Relaxed structures: CoAgAl2

A uniaxial stress strained CoAgAl2 along [001]. Positive strain is tensile. Indices refer to the conventional cell of the ordered crystal (P4/mmm). The atoms and the rest of the lattice relaxed, so that the only stress is the imposed one.

CoAgAl2 (P4/mmm), spin-polarized, relaxed in rVV10 (our DFT code):
{"group": "P4/mmm", "cell": {"a": 2.889, "c": 6.834}, "sites": [["Ag", "1b", 0, 0, 0.5], ["Al", "2h", 0.5, 0.5, 0.2056], ["Co", "1a", 0, 0, 0]]}

CoAgAl2 (P4/mmm), -1% uniaxial strain along [001], spin-polarized, relaxed in PBEsol (VASP):
{"group": "P4/mmm", "cell": {"a": 2.861, "c": 6.631}, "sites": [["Ag", "1b", 0, 0, 0.5], ["Al", "2h", 0.5, 0.5, 0.2087], ["Co", "1a", 0, 0, 0]]}

CoAgAl2 (P4/mmm), -1% uniaxial strain along [001], spin-polarized, relaxed in r2SCAN (our DFT code):
{"group": "P4/mmm", "cell": {"a": 2.886, "c": 6.612}, "sites": [["Ag", "1b", 0, 0, 0.5], ["Al", "2h", 0.5, 0.5, 0.2068], ["Co", "1a", 0, 0, 0]]}

CoAgAl2 (P4/mmm), +1% uniaxial strain along [001], spin-polarized, relaxed in PBEsol (VASP):
{"group": "P4/mmm", "cell": {"a": 2.84, "c": 6.765}, "sites": [["Ag", "1b", 0, 0, 0.5], ["Al", "2h", 0.5, 0.5, 0.2071], ["Co", "1a", 0, 0, 0]]}

CoAgAl2 (P4/mmm), +1% uniaxial strain along [001], spin-polarized, relaxed in r2SCAN (our DFT code):
{"group": "P4/mmm", "cell": {"a": 2.864, "c": 6.745}, "sites": [["Ag", "1b", 0, 0, 0.5], ["Al", "2h", 0.5, 0.5, 0.2051], ["Co", "1a", 0, 0, 0]]}

CoAgAl2 (P4/mmm), +2% uniaxial strain along [001], spin-polarized, relaxed in PBEsol (VASP):
{"group": "P4/mmm", "cell": {"a": 2.83, "c": 6.832}, "sites": [["Ag", "1b", 0, 0, 0.5], ["Al", "2h", 0.5, 0.5, 0.2063], ["Co", "1a", 0, 0, 0]]}

CoAgAl2 (P4/mmm), +2% uniaxial strain along [001], spin-polarized, relaxed in rVV10 (our DFT code):
{"group": "P4/mmm", "cell": {"a": 2.871, "c": 6.95}, "sites": [["Ag", "1b", 0, 0, 0.5], ["Al", "2h", 0.5, 0.5, 0.2043], ["Co", "1a", 0, 0, 0]]}

CoAgAl2 (P4/mmm), +2% uniaxial strain along [001], spin-polarized, relaxed in r2SCAN (our DFT code):
{"group": "P4/mmm", "cell": {"a": 2.855, "c": 6.812}, "sites": [["Ag", "1b", 0, 0, 0.5], ["Al", "2h", 0.5, 0.5, 0.2042], ["Co", "1a", 0, 0, 0]]}

CoAgAl2 (P4/mmm), +2% uniaxial strain along [001], other dimensions held, spin-polarized, relaxed in PBEsol (VASP):
{"group": "P4/mmm", "cell": {"a": 2.851, "c": 6.832}, "sites": [["Ag", "1b", 0, 0, 0.5], ["Al", "2h", 0.5, 0.5, 0.2059], ["Co", "1a", 0, 0, 0]]}

CoAgAl2 (P4/mmm), +2% uniaxial strain along [001], other dimensions held, spin-polarized, relaxed in r2SCAN (our DFT code):
{"group": "P4/mmm", "cell": {"a": 2.874, "c": 6.812}, "sites": [["Ag", "1b", 0, 0, 0.5], ["Al", "2h", 0.5, 0.5, 0.2039], ["Co", "1a", 0, 0, 0]]}
